Relaxed structures: InSe

In InSe, one In atom in 16 (site 2 of 2) was replaced by Al, Zn or Cd. All runs used one cell of 32 atoms, in which the atoms and the lattice relaxed.

InSe (P-6m2), relaxed in vdW-DF3-opt2 (Quantum ESPRESSO):
{"group": "P-6m2", "cell": {"a": 4.047, "c": 16.674}, "sites": [["In", "2g", 0, 0, 0.0839], ["In", "2h", "1/3", "2/3", 0.4161], ["Se", "2g", 0, 0, 0.3396], ["Se", "2i", "2/3", "1/3", 0.1605]]}

InSe (P-6m2), relaxed in HSE06+D3(BJ) (our DFT code):
{"group": "P-6m2", "cell": {"a": 3.983, "c": 16.379}, "sites": [["In", "2g", 0, 0, 0.0844], ["In", "2h", "1/3", "2/3", 0.4156], ["Se", "2g", 0, 0, 0.3387], ["Se", "2i", "2/3", "1/3", 0.1614]]}

Al substituting for In (site 2 of 2) in InSe (P-6m2), 1 in 16, relaxed in r2SCAN+D3(BJ) (our DFT code):
{"group": "P3m1", "cell": {"a": 8.008, "c": 16.862}, "sites": [["Al", "1a", 0, 0, 0.4078], ["In", "1a", 0, 0, 0.5679], ["In", "1b", "1/3", "2/3", 0.0826], ["In", "1b", "1/3", "2/3", 0.9177], ["In", "3d", 0.0001, 0.5001, 0.5847], ["In", "3d", 0.0062, 0.5031, 0.42], ["In", "3d", 0.3343, 0.1672, 0.9176], ["In", "3d", 0.3343, 0.1672, 0.0827], ["Se", "1b", "1/3", "2/3", 0.3403], ["Se", "1b", "1/3", "2/3", 0.66], ["Se", "1c", "2/3", "1/3", 0.1593], ["Se", "1c", "2/3", "1/3", 0.8413], ["Se", "3d", 0.1665, 0.3331, 0.8425], ["Se", "3d", 0.1666, 0.3331, 0.158], ["Se", "3d", 0.3206, 0.1603, 0.3475], ["Se", "3d", 0.324, 0.162, 0.6546]]}

Al substituting for In (site 2 of 2) in InSe (P-6m2), 1 in 16, relaxed in rVV10 (our DFT code):
{"group": "P3m1", "cell": {"a": 8.214, "c": 16.614}, "sites": [["Al", "1a", 0, 0, 0.4045], ["In", "1a", 0, 0, 0.5692], ["In", "1b", "1/3", "2/3", 0.0851], ["In", "1b", "1/3", "2/3", 0.9148], ["In", "3d", 0.0058, 0.5029, 0.4174], ["In", "3d", 0.3344, 0.1672, 0.915], ["In", "3d", 0.3345, 0.1673, 0.0856], ["In", "3d", 0.5003, 0.0006, 0.5877], ["Se", "1b", "1/3", "2/3", 0.336], ["Se", "1b", "1/3", "2/3", 0.6642], ["Se", "1c", "2/3", "1/3", 0.1644], ["Se", "1c", "2/3", "1/3", 0.8366], ["Se", "3d", 0.1664, 0.3329, 0.838], ["Se", "3d", 0.1667, 0.3333, 0.1625], ["Se", "3d", 0.3189, 0.1595, 0.3432], ["Se", "3d", 0.3234, 0.1617, 0.659]]}

Al substituting for In (site 2 of 2) in InSe (P-6m2), 1 in 16, relaxed in vdW-DF3-opt2 (Quantum ESPRESSO):
{"group": "P3m1", "cell": {"a": 8.056, "c": 16.663}, "sites": [["Al", "1a", 0, 0, 0.406], ["In", "1a", 0, 0, 0.5688], ["In", "1b", "1/3", "2/3", 0.0838], ["In", "1b", "1/3", "2/3", 0.9162], ["In", "3d", 0.006, 0.503, 0.4189], ["In", "3d", 0.3345, 0.1672, 0.0841], ["In", "3d", 0.3345, 0.1672, 0.9162], ["In", "3d", 0.5002, 0.0004, 0.5864], ["Se", "1b", "1/3", "2/3", 0.3375], ["Se", "1b", "1/3", "2/3", 0.6629], ["Se", "1c", "2/3", "1/3", 0.1626], ["Se", "1c", "2/3", "1/3", 0.8379], ["Se", "3d", 0.1665, 0.333, 0.8393], ["Se", "3d", 0.1666, 0.3332, 0.161], ["Se", "3d", 0.3206, 0.1603, 0.3444], ["Se", "3d", 0.3235, 0.1618, 0.6578]]}

Al substituting for In (site 2 of 2) in InSe (P-6m2), 1 in 16, relaxed in r2SCAN+rVV10 (our DFT code):
{"group": "P3m1", "cell": {"a": 8.001, "c": 16.829}, "sites": [["Al", "1a", 0, 0, 0.4077], ["In", "1a", 0, 0, 0.5682], ["In", "1b", "1/3", "2/3", 0.0826], ["In", "1b", "1/3", "2/3", 0.9175], ["In", "3d", 0.0002, 0.5001, 0.5849], ["In", "3d", 0.0061, 0.503, 0.4199], ["In", "3d", 0.3344, 0.1672, 0.9174], ["In", "3d", 0.3344, 0.1672, 0.0829], ["Se", "1b", "1/3", "2/3", 0.3398], ["Se", "1b", "1/3", "2/3", 0.6606], ["Se", "1c", "2/3", "1/3", 0.1599], ["Se", "1c", "2/3", "1/3", 0.8406], ["Se", "3d", 0.1665, 0.3331, 0.8419], ["Se", "3d", 0.1666, 0.3332, 0.1585], ["Se", "3d", 0.3208, 0.1604, 0.3469], ["Se", "3d", 0.324, 0.162, 0.6552]]}

Al substituting for In (site 2 of 2) in InSe (P-6m2), 1 in 16, relaxed in HSE06+D3(BJ) (our DFT code):
{"group": "P3m1", "cell": {"a": 7.928, "c": 16.367}, "sites": [["Al", "1a", 0, 0, 0.407], ["In", "1a", 0, 0, 0.5705], ["In", "1b", "1/3", "2/3", 0.0842], ["In", "1b", "1/3", "2/3", 0.9158], ["In", "3d", 0.0003, 0.5001, 0.5863], ["In", "3d", 0.0055, 0.5027, 0.4179], ["In", "3d", 0.3346, 0.1673, 0.9158], ["In", "3d", 0.3347, 0.1673, 0.0846], ["Se", "1b", "1/3", "2/3", 0.3365], ["Se", "1b", "1/3", "2/3", 0.6637], ["Se", "1c", "2/3", "1/3", 0.1637], ["Se", "1c", "2/3", "1/3", 0.837], ["Se", "3d", 0.1665, 0.333, 0.8386], ["Se", "3d", 0.1666, 0.3332, 0.1619], ["Se", "3d", 0.3205, 0.1603, 0.3435], ["Se", "3d", 0.3243, 0.1622, 0.6586]]}

Zn substituting for In (site 2 of 2) in InSe (P-6m2), 1 in 16, spin-polarized, relaxed in r2SCAN+D3(BJ) (our DFT code):
{"group": "P3m1", "cell": {"a": 8.057, "c": 16.481}, "sites": [["In", "1a", 0, 0, 0.5675], ["In", "1b", "1/3", "2/3", 0.0857], ["In", "1b", "1/3", "2/3", 0.9168], ["In", "3d", 0.3342, 0.1671, 0.9166], ["In", "3d", 0.3345, 0.1672, 0.0857], ["In", "3d", 0.5007, 0.0014, 0.5843], ["In", "3d", 0.5009, 0.0017, 0.4156], ["Se", "1b", "1/3", "2/3", 0.3416], ["Se", "1b", "1/3", "2/3", 0.6596], ["Se", "1c", "2/3", "1/3", 0.1624], ["Se", "1c", "2/3", "1/3", 0.8398], ["Se", "3d", 0.1664, 0.3329, 0.1612], ["Se", "3d", 0.1666, 0.3331, 0.841], ["Se", "3d", 0.3228, 0.1614, 0.3459], ["Se", "3d", 0.3252, 0.1626, 0.6562], ["Zn", "1a", 0, 0, 0.4071]]}

Zn substituting for In (site 2 of 2) in InSe (P-6m2), 1 in 16, spin-polarized, relaxed in rVV10 (our DFT code):
{"group": "P3m1", "cell": {"a": 8.227, "c": 16.457}, "sites": [["In", "1a", 0, 0, 0.5677], ["In", "1b", "1/3", "2/3", 0.0871], ["In", "1b", "1/3", "2/3", 0.9149], ["In", "3d", 0.3344, 0.1672, 0.9148], ["In", "3d", 0.3346, 0.1673, 0.0872], ["In", "3d", 0.501, 0.002, 0.4145], ["In", "3d", 0.5012, 0.0023, 0.5865], ["Se", "1b", "1/3", "2/3", 0.3389], ["Se", "1b", "1/3", "2/3", 0.6628], ["Se", "1c", "2/3", "1/3", 0.1658], ["Se", "1c", "2/3", "1/3", 0.8361], ["Se", "3d", 0.1665, 0.3329, 0.1643], ["Se", "3d", 0.1665, 0.333, 0.8375], ["Se", "3d", 0.323, 0.1615, 0.3425], ["Se", "3d", 0.3248, 0.1624, 0.6599], ["Zn", "1a", 0, 0, 0.405]]}

Zn substituting for In (site 2 of 2) in InSe (P-6m2), 1 in 16, spin-polarized, relaxed in r2SCAN+rVV10 (our DFT code):
{"group": "P3m1", "cell": {"a": 8.05, "c": 16.453}, "sites": [["In", "1a", 0, 0, 0.5676], ["In", "1b", "1/3", "2/3", 0.0858], ["In", "1b", "1/3", "2/3", 0.9166], ["In", "3d", 0.3343, 0.1671, 0.9164], ["In", "3d", 0.3346, 0.1673, 0.0858], ["In", "3d", 0.5007, 0.0015, 0.5845], ["In", "3d", 0.5009, 0.0018, 0.4155], ["Se", "1b", "1/3", "2/3", 0.3411], ["Se", "1b", "1/3", "2/3", 0.6601], ["Se", "1c", "2/3", "1/3", 0.1631], ["Se", "1c", "2/3", "1/3", 0.8391], ["Se", "3d", 0.1665, 0.3329, 0.1617], ["Se", "3d", 0.1666, 0.3331, 0.8404], ["Se", "3d", 0.3226, 0.1613, 0.3454], ["Se", "3d", 0.325, 0.1625, 0.6568], ["Zn", "1a", 0, 0, 0.4072]]}

Cd substituting for In (site 2 of 2) in InSe (P-6m2), 1 in 16, spin-polarized, relaxed in r2SCAN+D3(BJ) (our DFT code):
{"group": "P3m1", "cell": {"a": 8.093, "c": 16.531}, "sites": [["Cd", "1a", 0, 0, 0.4137], ["In", "1a", 0, 0, 0.5797], ["In", "1b", "1/3", "2/3", 0.0851], ["In", "1b", "1/3", "2/3", 0.9165], ["In", "3d", 0.3334, 0.1667, 0.9164], ["In", "3d", 0.3337, 0.1668, 0.0851], ["In", "3d", 0.5015, 0.0029, 0.5834], ["In", "3d", 0.5029, 0.0058, 0.4145], ["Se", "1b", "1/3", "2/3", 0.3443], ["Se", "1b", "1/3", "2/3", 0.6569], ["Se", "1c", "2/3", "1/3", 0.1599], ["Se", "1c", "2/3", "1/3", 0.8412], ["Se", "3d", 0.1666, 0.3332, 0.1599], ["Se", "3d", 0.1667, 0.3334, 0.8413], ["Se", "3d", 0.3325, 0.1662, 0.6593], ["Se", "3d", 0.3357, 0.1678, 0.3409]]}

Cd substituting for In (site 2 of 2) in InSe (P-6m2), 1 in 16, spin-polarized, relaxed in rVV10 (our DFT code):
{"group": "P3m1", "cell": {"a": 8.264, "c": 16.502}, "sites": [["Cd", "1a", 0, 0, 0.4108], ["In", "1a", 0, 0, 0.5795], ["In", "1b", "1/3", "2/3", 0.0868], ["In", "1b", "1/3", "2/3", 0.9148], ["In", "3d", 0.3335, 0.1667, 0.9146], ["In", "3d", 0.3337, 0.1668, 0.0865], ["In", "3d", 0.5016, 0.0032, 0.5857], ["In", "3d", 0.5027, 0.0054, 0.4135], ["Se", "1b", "1/3", "2/3", 0.341], ["Se", "1b", "1/3", "2/3", 0.6607], ["Se", "1c", "2/3", "1/3", 0.1631], ["Se", "1c", "2/3", "1/3", 0.8376], ["Se", "3d", 0.1665, 0.3331, 0.1633], ["Se", "3d", 0.1667, 0.3334, 0.8378], ["Se", "3d", 0.3318, 0.1659, 0.6628], ["Se", "3d", 0.3362, 0.1681, 0.3378]]}

Cd substituting for In (site 2 of 2) in InSe (P-6m2), 1 in 16, spin-polarized, relaxed in r2SCAN+rVV10 (our DFT code):
{"group": "P3m1", "cell": {"a": 8.085, "c": 16.5}, "sites": [["Cd", "1a", 0, 0, 0.4137], ["In", "1a", 0, 0, 0.5798], ["In", "1b", "1/3", "2/3", 0.0853], ["In", "1b", "1/3", "2/3", 0.9164], ["In", "3d", 0.3334, 0.1667, 0.9163], ["In", "3d", 0.3337, 0.1668, 0.0852], ["In", "3d", 0.5015, 0.003, 0.5836], ["In", "3d", 0.5029, 0.0059, 0.4144], ["Se", "1b", "1/3", "2/3", 0.3438], ["Se", "1b", "1/3", "2/3", 0.6575], ["Se", "1c", "2/3", "1/3", 0.1605], ["Se", "1c", "2/3", "1/3", 0.8406], ["Se", "3d", 0.1666, 0.3332, 0.1605], ["Se", "3d", 0.1667, 0.3334, 0.8407], ["Se", "3d", 0.3324, 0.1662, 0.6599], ["Se", "3d", 0.3355, 0.1678, 0.3403]]}
